Relaxed structures: BaO

Films of BaO with (10-10) faces were cut to different thicknesses. Each has the bulk's composition, and bare surfaces. The in-plane lattice was held at the bulk's, and all atoms relaxed.

BaO (P63/mmc), relaxed in HSE06:
{"group": "P6_3/mmc", "cell": {"a": 4.522, "c": 5.573}, "sites": [["Ba", "2d", "1/3", "2/3", 0.75], ["O", "2c", "1/3", "2/3", 0.25]]}

BaO (P63/mmc), relaxed in r2SCAN+D3(BJ)-ATM:
{"group": "P6_3/mmc", "cell": {"a": 4.525, "c": 5.563}, "sites": [["Ba", "2d", "1/3", "2/3", 0.75], ["O", "2c", "1/3", "2/3", 0.25]]}

The (10-10) surface of BaO (P63/mmc), 3.9 Å film, relaxed in HSE06:
4
Lattice="4.5219 0 0 0 5.5724 0 0 0 14.2964" pbc="T T F"
Ba 2.261 0.292 6.438
O 2.261 3.078 6.831
O 0 0.292 7.466
Ba 0 3.078 7.858

The (10-10) surface of BaO (P63/mmc), 3.9 Å film, relaxed in PBEsol:
4
Lattice="4.4912 0 0 0 5.5231 0 0 0 14.2964" pbc="T T F"
Ba 2.246 0.29 6.42
O 2.246 3.051 6.838
O 0 0.29 7.459
Ba 0 3.051 7.876

The (10-10) surface of BaO (P63/mmc), 3.9 Å film, relaxed in r2SCAN:
4
Lattice="4.5388 0 0 0 5.5762 0 0 0 14.2964" pbc="T T F"
Ba 2.269 0.292 6.421
O 2.269 3.081 6.829
O 0 0.292 7.467
Ba 0 3.081 7.875

The (10-10) surface of BaO (P63/mmc), 3.9 Å film, relaxed in r2SCAN+D3(BJ)-ATM:
4
Lattice="4.5248 0 0 0 5.5626 0 0 0 14.2964" pbc="T T F"
Ba 2.262 0.292 6.413
O 2.262 3.073 6.826
O 0 0.292 7.47
Ba 0 3.073 7.883

The (10-10) surface of BaO (P63/mmc), 7.8 Å film, relaxed in HSE06:
8
Lattice="4.5219 0 0 0 5.5724 0 0 0 18.1857" pbc="T T F"
Ba 2.261 0.292 6.457
O 2.261 3.078 6.715
O 0 0.292 7.614
Ba 0 3.078 7.824
Ba 0 0.292 10.362
O 0 3.078 10.571
O 2.261 0.292 11.471
Ba 2.261 3.078 11.728

The (10-10) surface of BaO (P63/mmc), 7.8 Å film, relaxed in PBEsol:
8
Lattice="4.4912 0 0 0 5.5231 0 0 0 18.1857" pbc="T T F"
Ba 2.246 0.29 6.452
O 2.246 3.051 6.743
O 0 0.29 7.607
Ba 0 3.051 7.854
Ba 0 0.29 10.331
O 0 3.051 10.579
O 2.246 0.29 11.442
Ba 2.246 3.051 11.734

The (10-10) surface of BaO (P63/mmc), 7.8 Å film, relaxed in r2SCAN:
8
Lattice="4.5388 0 0 0 5.5762 0 0 0 18.1857" pbc="T T F"
Ba 2.269 0.292 6.435
O 2.269 3.081 6.714
O 0 0.292 7.603
Ba 0 3.081 7.835
Ba 0 0.292 10.351
O 0 3.081 10.583
O 2.269 0.292 11.472
Ba 2.269 3.081 11.751

The (10-10) surface of BaO (P63/mmc), 7.8 Å film, relaxed in r2SCAN+D3(BJ)-ATM:
8
Lattice="4.5248 0 0 0 5.5626 0 0 0 18.1857" pbc="T T F"
Ba 2.262 0.292 6.427
O 2.262 3.073 6.711
O 0 0.292 7.601
Ba 0 3.073 7.84
Ba 0 0.292 10.345
O 0 3.073 10.584
O 2.262 0.292 11.475
Ba 2.262 3.073 11.759

The (10-10) surface of BaO (P63/mmc), 11.7 Å film, relaxed in HSE06:
12
Lattice="4.5219 0 0 0 5.5724 0 0 0 22.075" pbc="T T F"
Ba 2.261 0.292 6.455
O 2.261 3.078 6.671
O 0 0.292 7.645
Ba 0 3.078 7.795
Ba 0 0.292 10.357
O 0 3.078 10.474
O 2.261 0.292 11.601
Ba 2.261 3.078 11.718
Ba 2.261 0.292 14.28
O 2.261 3.078 14.43
O 0 0.292 15.404
Ba 0 3.078 15.62

The (10-10) surface of BaO (P63/mmc), 11.7 Å film, relaxed in PBEsol:
12
Lattice="4.4912 0 0 0 5.5231 0 0 0 22.075" pbc="T T F"
Ba 2.246 0.29 6.462
O 2.246 3.051 6.709
O 0 0.29 7.65
Ba 0 3.051 7.832
Ba 0 0.29 10.346
O 0 3.051 10.493
O 2.246 0.29 11.582
Ba 2.246 3.051 11.729
Ba 2.246 0.29 14.243
O 2.246 3.051 14.425
O 0 0.29 15.366
Ba 0 3.051 15.613

The (10-10) surface of BaO (P63/mmc), 11.7 Å film, relaxed in r2SCAN:
12
Lattice="4.5388 0 0 0 5.5762 0 0 0 22.075" pbc="T T F"
Ba 2.269 0.292 6.426
O 2.269 3.081 6.66
O 0 0.292 7.626
Ba 0 3.081 7.795
Ba 0 0.292 10.345
O 0 3.081 10.479
O 2.269 0.292 11.596
Ba 2.269 3.081 11.73
Ba 2.269 0.292 14.28
O 2.269 3.081 14.449
O 0 0.292 15.415
Ba 0 3.081 15.649

The (10-10) surface of BaO (P63/mmc), 11.7 Å film, relaxed in r2SCAN+D3(BJ)-ATM:
12
Lattice="4.5248 0 0 0 5.5626 0 0 0 22.075" pbc="T T F"
Ba 2.262 0.292 6.423
O 2.262 3.073 6.662
O 0 0.292 7.629
Ba 0 3.073 7.804
Ba 0 0.292 10.342
O 0 3.073 10.482
O 2.262 0.292 11.593
Ba 2.262 3.073 11.733
Ba 2.262 0.292 14.271
O 2.262 3.073 14.446
O 0 0.292 15.413
Ba 0 3.073 15.652

The (10-10) surface of BaO (P63/mmc), 15.6 Å film, relaxed in HSE06:
16
Lattice="4.5219 0 0 0 5.5724 0 0 0 25.9643" pbc="T T F"
Ba 2.261 0.292 6.446
O 2.261 3.078 6.647
O 0 0.292 7.644
Ba 0 3.078 7.773
Ba 0 0.292 10.35
O 0 3.078 10.436
O 2.261 0.292 11.628
Ba 2.261 3.078 11.694
Ba 2.261 0.292 14.27
O 2.261 3.078 14.336
O 0 0.292 15.528
Ba 0 3.078 15.614
Ba 0 0.292 18.191
O 0 3.078 18.32
O 2.261 0.292 19.317
Ba 2.261 3.078 19.519

The (10-10) surface of BaO (P63/mmc), 15.6 Å film, relaxed in PBEsol:
16
Lattice="4.4912 0 0 0 5.5231 0 0 0 25.9643" pbc="T T F"
Ba 2.246 0.29 6.467
O 2.246 3.051 6.696
O 0 0.29 7.664
Ba 0 3.051 7.821
Ba 0 0.29 10.354
O 0 3.051 10.464
O 2.246 0.29 11.625
Ba 2.246 3.051 11.712
Ba 2.246 0.29 14.252
O 2.246 3.051 14.339
O 0 0.29 15.5
Ba 0 3.051 15.61
Ba 0 0.29 18.143
O 0 3.051 18.301
O 2.246 0.29 19.268
Ba 2.246 3.051 19.497

The (10-10) surface of BaO (P63/mmc), 15.6 Å film, relaxed in r2SCAN:
16
Lattice="4.5388 0 0 0 5.5762 0 0 0 25.9643" pbc="T T F"
Ba 2.269 0.292 6.41
O 2.269 3.081 6.627
O 0 0.292 7.619
Ba 0 3.081 7.764
Ba 0 0.292 10.333
O 0 3.081 10.432
O 2.269 0.292 11.618
Ba 2.269 3.081 11.695
Ba 2.269 0.292 14.269
O 2.269 3.081 14.347
O 0 0.292 15.532
Ba 0 3.081 15.631
Ba 0 0.292 18.2
O 0 3.081 18.346
O 2.269 0.292 19.337
Ba 2.269 3.081 19.555

The (10-10) surface of BaO (P63/mmc), 15.6 Å film, relaxed in r2SCAN+D3(BJ)-ATM:
16
Lattice="4.5248 0 0 0 5.5626 0 0 0 25.9643" pbc="T T F"
Ba 2.262 0.292 6.413
O 2.262 3.073 6.635
O 0 0.292 7.627
Ba 0 3.073 7.778
Ba 0 0.292 10.336
O 0 3.073 10.44
O 2.262 0.292 11.619
Ba 2.262 3.073 11.701
Ba 2.262 0.292 14.263
O 2.262 3.073 14.346
O 0 0.292 15.524
Ba 0 3.073 15.628
Ba 0 0.292 18.186
O 0 3.073 18.337
O 2.262 0.292 19.33
Ba 2.262 3.073 19.552
